Tetragonal EuRh9Ge4 from first principles

The starting structure is that of CeCo9Ge4 (I4/mcm), with Ce replaced by Eu, and Co replaced by Rh.

VASP relaxed the atoms and the lattice in PBE+U, with PBE PAW potentials (Ge_d, Rh_pv, Eu), a 520 eV cutoff, Gaussian smearing of 0.1 eV, U = 6 eV on Eu f and 4×4×4 k-points along the computed cell's own vectors. The spins are collinear and spin–orbit coupling is left out, so no moment has an orbital part. An atom's moment is the part within a sphere round it, so the atoms' moments needn't add up to the cell's. In a test, a search of spin orders like the one below ended with antiparallel spins for three in four known antiferromagnets, and with parallel ones for seven in eight ferromagnets.

Computing times, on virtual CPUs of a shared server
Method | k-points | Work | Runs | Total CPU time
PBE+U (VASP) | 4×4×4 | 1 cell of 28 atoms, relaxed | 4 | 24 h
A total includes any relaxation, mostly from another method's geometry, and further runs for band edges, spin states, other properties or references, whose cells and meshes can differ.

The PBE+U formation energy is against the pure elements, each relaxed by the same method, and has no fitted corrections. In a test on known compounds, such values lay typically 0.05 eV per atom from measured enthalpies, and over 0.18 in one case of ten. It doesn't show whether the crystal is stable against other compounds.

The crystal is tetragonal, I4/mcm (No. 140), with a = 8.515 Å, c = 12.496 Å. These and the sites are of the conventional cell, and the computed one has 28 atoms.

Element | Site | Position | Spin moment in PBE+U (μB)
Ge | 16l | 0.1665, 0.3335, 0.1237 | 0.00
Rh | 4d | 0, 1/2, 0 | 0.00
Rh | 16k | 0.1931, 0.0861, 0 | −0.02
Rh | 16l | 0.3654, 0.1346, 0.1814 | −0.02
Eu | 4a | 0, 0, 1/4 | 6.71

Property | Method and value
Net spin moment of the 28-atom cell | PBE+U gives 13.88 μB
Formation energy | PBE+U gives −0.409 eV/atom
Volume | PBE+U gives 16.18 Å³ per atom

In PBE+U the state given has parallel spins, and no gap or one of under 0.1 eV. Its spins started with sizes of 7 μB on Eu. The crystal was first relaxed from a start with parallel spins, and one other pattern of signs was then tried at that geometry. The first state is the one given. The other had antiparallel spins that cancel, and lay within 1 meV per atom of Eu of it, above or below. So small a difference leaves the true order open. The relaxation kept the symmetry of the atoms and their starting spins. Any distortions of under 0.02 Å were then averaged out.